Relaxed structures: GeTa2C2Sn

In GeTa2C2Sn, every Ta atom was replaced by Ti, V, Hf or Pb. Each began in the structure of GeTa2C2Sn, and the atoms and the lattice relaxed within its symmetry.

GeTi2C2Sn (P3m1), unstable to distortion according to a learned potential, relaxed in LDA (GPAW):
{"group": "P3m1", "cell": {"a": 3.344, "c": 9.842}, "sites": [["C", "1b", "1/3", "2/3", 0.9726], ["C", "1c", "2/3", "1/3", 0.7092], ["Ge", "1a", 0, 0, 0.3589], ["Sn", "1a", 0, 0, 0.628], ["Ti", "1b", "1/3", "2/3", 0.1673], ["Ti", "1c", "2/3", "1/3", 0.914]]}

GeHf2C2Sn (P3m1), unstable to distortion according to a learned potential, relaxed in LDA (GPAW):
{"group": "P3m1", "cell": {"a": 3.441, "c": 10.368}, "sites": [["C", "1b", "1/3", "2/3", 0.9747], ["C", "1c", "2/3", "1/3", 0.6983], ["Ge", "1a", 0, 0, 0.3703], ["Hf", "1b", "1/3", "2/3", 0.1731], ["Hf", "1c", "2/3", "1/3", 0.9077], ["Sn", "1a", 0, 0, 0.6259]]}

GePb2C2Sn (P3m1), unstable to distortion according to a learned potential, relaxed in LDA (GPAW):
{"group": "P3m1", "cell": {"a": 3.507, "c": 11.533}, "sites": [["C", "1b", "1/3", "2/3", 0.9671], ["C", "1c", "2/3", "1/3", 0.6948], ["Ge", "1a", 0, 0, 0.3952], ["Pb", "1b", "1/3", "2/3", 0.1679], ["Pb", "1c", "2/3", "1/3", 0.8937], ["Sn", "1a", 0, 0, 0.6312]]}

GePb2C2Sn (P3m1), held on the lattice of GeTa2C2Sn, relaxed in LDA (GPAW):
{"group": "P3m1", "cell": {"a": 3.358, "c": 10.057}, "sites": [["C", "1b", "1/3", "2/3", 0.98], ["C", "1c", "2/3", "1/3", 0.6864], ["Ge", "1a", 0, 0, 0.3746], ["Pb", "1b", "1/3", "2/3", 0.192], ["Pb", "1c", "2/3", "1/3", 0.8991], ["Sn", "1a", 0, 0, 0.618]]}
